Relaxed structures: Cs2SnCl6

In Cs2SnCl6, every Sn atom was replaced by Mo or Pb. Each began in the structure of Cs2SnCl6, and the atoms and the lattice relaxed within its symmetry.

Cs2MoCl6 (Fm-3m), spin-polarized, relaxed in PBE (VASP):
{"group": "Fm-3m", "cell": {"a": 10.58}, "sites": [["Cl", "24e", 0, 0, 0.2268], ["Cs", "8c", 0.25, 0.25, 0.25], ["Mo", "4a", 0, 0, 0]]}

Cs2PbCl6 (Fm-3m), relaxed in PBE (VASP):
{"group": "Fm-3m", "cell": {"a": 10.828}, "sites": [["Cl", "24e", 0, 0, 0.2377], ["Cs", "8c", 0.25, 0.25, 0.25], ["Pb", "4a", 0, 0, 0]]}
